Relaxed structures: SiO2

In SiO2, a fraction x of the Si atoms was replaced by Ge. Every composition used one cell of 18 atoms with 6 of these sites, and the atoms and the lattice relaxed.

Si2GeO6 (Cc), relaxed in r2SCAN:
{"group": "Cc", "cell": {"a": 13.926, "b": 4.906, "c": 8.709, "beta": 128.47}, "sites": [["Ge", "4a", 0.3331, 0.2434, 0.3495], ["O", "4a", 0.0584, 0.2216, 0.6701], ["O", "4a", 0.1115, 0.1462, 0.4321], ["O", "4a", 0.2027, 0.4274, 0.1689], ["O", "4a", 0.2874, 0.0931, 0.8205], ["O", "4a", 0.3924, 0.3449, 0.5838], ["O", "4a", 0.4476, 0.2554, 0.3259], ["Si", "4a", 0.0027, 0.0403, 0.7526], ["Si", "4a", 0.1642, 0.2551, 0.6467]]}

Si2GeO6 (Cc), relaxed in PBEsol:
{"group": "Cc", "cell": {"a": 13.972, "b": 4.947, "c": 8.755, "beta": 128.43}, "sites": [["Ge", "4a", 0.333, 0.2489, 0.3492], ["O", "4a", 0.0579, 0.219, 0.6693], ["O", "4a", 0.1118, 0.146, 0.4317], ["O", "4a", 0.203, 0.4336, 0.1694], ["O", "4a", 0.2873, 0.0869, 0.8201], ["O", "4a", 0.3918, 0.3447, 0.5841], ["O", "4a", 0.4482, 0.2564, 0.3266], ["Si", "4a", 0.0025, 0.0389, 0.7524], ["Si", "4a", 0.1645, 0.2497, 0.6472]]}

SiGeO4 (P1), relaxed in r2SCAN:
18
Lattice="0.0102 -4.9005 -0.0016 -6.989 2.4644 -0.0974 -1.5171 2.4509 -6.8532" pbc="T T T"
O -3.558 1.696 -6.449
Ge -6.948 1.286 -5.931
O -1.69 -1.109 -5.765
O -6.397 2.912 -5.716
Ge -2.896 -2.206 -5.184
O -6.255 0.364 -4.627
Si -5.758 -1.168 -4.467
O -4.141 -1.202 -4.529
O -2.187 1.651 -3.991
O -6.212 -1.751 -3.027
Ge -2.747 1.153 -2.424
O -4.48 1.247 -2.328
O -2.256 -0.499 -2.237
Si -5.65 2.241 -1.806
O -1.915 -2.848 -1.177
O -6.885 1.37 -1.222
Si -1.506 -1.286 -1.03
O -4.982 -1.717 -0.66

SiGeO4 (P1), relaxed in PBEsol:
18
Lattice="0.0081 -4.9383 0.0008 -7.0057 2.4804 -0.0972 -1.5179 2.4726 -6.8921" pbc="T T T"
O -3.579 1.715 -6.485
Ge -6.965 1.267 -5.958
O -1.701 -1.119 -5.808
O -6.41 2.902 -5.742
Ge -2.902 -2.229 -5.212
O -6.277 0.336 -4.648
Si -5.775 -1.204 -4.489
O -4.148 -1.22 -4.541
O -2.175 1.66 -4.021
O -6.236 -1.767 -3.034
Ge -2.75 1.19 -2.44
O -4.494 1.26 -2.351
O -2.26 -0.473 -2.252
Si -5.661 2.263 -1.812
O -1.919 -2.839 -1.188
O -6.899 1.392 -1.217
Si -1.512 -1.268 -1.039
O -4.978 -1.736 -0.66

SiGe5O12 (P1), relaxed in r2SCAN (doubtful: two programs disagree under PBEsol):
18
Lattice="0.0083 -4.9179 0.0088 -7.0283 2.4708 -0.1558 -1.5767 2.4736 -6.941" pbc="T T T"
O -3.664 1.688 -6.507
Ge -7.032 1.374 -6.091
O -6.562 3.047 -5.963
O -1.739 -1.186 -5.923
Ge -2.922 -2.262 -5.247
O -6.285 0.589 -4.717
Ge -5.848 -1.09 -4.557
O -4.113 -1.234 -4.507
O -2.155 1.643 -4.062
O -6.472 -1.686 -3.045
Ge -2.737 1.137 -2.495
O -4.483 1.154 -2.513
O -2.22 -0.498 -2.243
Ge -5.701 2.214 -1.863
O -2.031 -2.862 -1.182
O -6.964 1.23 -1.189
Si -1.56 -1.321 -1.009
O -4.882 -1.697 -0.68

SiGe5O12 (P1), relaxed in PBEsol (doubtful: two programs disagree under PBEsol):
18
Lattice="0.0049 -4.9473 0.0095 -7.0351 2.4806 -0.1607 -1.5805 2.4882 -6.9763" pbc="T T T"
O -3.69 1.701 -6.537
Ge -7.041 1.35 -6.122
O -1.754 -1.196 -5.972
O -6.571 3.036 -6.001
Ge -2.93 -2.283 -5.274
O -6.295 0.564 -4.737
Ge -5.863 -1.128 -4.583
O -4.116 -1.254 -4.505
O -2.135 1.65 -4.091
O -6.505 -1.702 -3.057
O -4.494 1.162 -2.549
Ge -2.737 1.169 -2.511
O -2.223 -0.476 -2.256
Ge -5.707 2.231 -1.875
O -2.036 -2.854 -1.189
O -6.968 1.243 -1.182
Si -1.566 -1.304 -1.016
O -4.867 -1.716 -0.688

GeO2 (C2/c), relaxed in r2SCAN (doubtful: two programs disagree under PBEsol):
{"group": "C2/c", "cell": {"a": 14.135, "b": 4.93, "c": 8.709, "beta": 127.29}, "sites": [["Ge", "4e", 0, 0.046, 0.25], ["Ge", "8f", 0.1659, 0.2755, 0.1409], ["O", "8f", 0.0432, 0.2575, 0.1425], ["O", "8f", 0.1222, 0.157, 0.9177], ["O", "8f", 0.2078, 0.3861, 0.6621]]}

GeO2 (C2/c), relaxed in PBEsol (doubtful: two programs disagree under PBEsol):
{"group": "C2/c", "cell": {"a": 14.151, "b": 4.951, "c": 8.73, "beta": 127.11}, "sites": [["Ge", "4e", 0, 0.0445, 0.75], ["Ge", "8f", 0.1661, 0.2703, 0.641], ["O", "8f", 0.0415, 0.2563, 0.6392], ["O", "8f", 0.1236, 0.1567, 0.4168], ["O", "8f", 0.2073, 0.3898, 0.1612]]}
